Monoclinic TaCr2MnO8 from first principles

This crystal was modelled from V3MnO8 (Cm) by replacing V by Cr, then replacing 33.3% of the Cr by Ti in an ordered pattern, then replacing Ti by Ta.

How was it computed?
Structure relaxed by r2SCAN in a DFT program. Relaxed separately: PBEsol and the machine-learned potential SevenNet-l3i5.

Computing times, on virtual CPUs of a shared AMD EPYC server
Method | k-points | One run
r2SCAN | 10×10×6 | 2.5 min on 4 CPUs
PBEsol | 10×10×6 | 3.8 min on 2 CPUs
r2SCAN (second run) | 10×10×6 | 3 min on 2 CPUs
HSE03 | 5×5×3 | 76 s on 4 CPUs
HSE06 | 10×10×6 | 2.6 min on 16 CPUs
SevenNet-l3i5 | n/a | under 1 s on 1 CPU
PBEsol+DMFT (w2dynamics) | 10×6×10 | not given
One run is the wall time to compute the 12-atom cell from scratch, at fixed geometry with those k-points, plus any analysis of its bands, orbitals and charges, which differs between methods. DMFT's k-points and times are for primitive cells, which can have fewer atoms, and one run covers its bands and all the iterations of its loop.

r2SCAN often misses the gap of magnetic compounds like this one. The formation energy's elemental references include antiferromagnetic fcc Mn. The density of states is a broadened average over interpolated bands, and can be 20% or more from the value at the Fermi level itself. Bulk TaCr2MnO8 was computed with parallel spins. At its relaxed geometry under PBEsol, the lower of two antiparallel starts ends about 65 meV per magnetic atom higher, and no other order was tried.

Where are the atoms?
The crystal is monoclinic (Cm). Its primitive cell in POSCAR format:
TaCr2MnO8
1.0
6.1044 -1.899 -0.0197
6.1044 1.899 -0.0197
-1.8936 0 6.0313
O Ta Cr Mn
8 1 2 1
Direct
0.0694 0.0694 0.2895
0.1496 0.1496 0.9383
0.2703 0.2703 0.6805
0.3393 0.3393 0.3145
0.473 0.473 0.96
0.5696 0.5696 0.5962
0.8494 0.8494 0.0073
0.9464 0.9464 0.663
0.1107 0.1107 0.5964
0.3197 0.3197 0.0281
0.4101 0.4101 0.6072
0.0056 0.0056 0.9956

What does the calculation predict?
Method | Formation energy (eV/atom) | Spin moment per atom (μB) | Volume per atom (Å³) | Density of states within 0.4 eV of E_F (states/eV per atom)
r2SCAN | −2.371 | 0.67 | 11.64 | 0.17
PBEsol | −2.114 | 0.67 | 11.57 | 0.28
SevenNet-l3i5 | n/a | n/a | 12.40 | n/a

It has no band gap in r2SCAN, and the states at the Fermi level are mainly Cr d and O p. Dynamical mean-field theory (PBEsol+DMFT in w2dynamics; U = 5.7 eV and J = 0.7 eV on Cr d; U = 6.8 eV and J = 0.76 eV on Mn d; a static U of 8 eV on O p) describes the paramagnet at 600 K. Such results depend on U and J, and some true Mott insulators stay metals. The paramagnet is a metal whose carriers scatter off the localised d electrons of Cr, so no mass enhancement is given. It has unscreened d moments of up to 2.9 μB.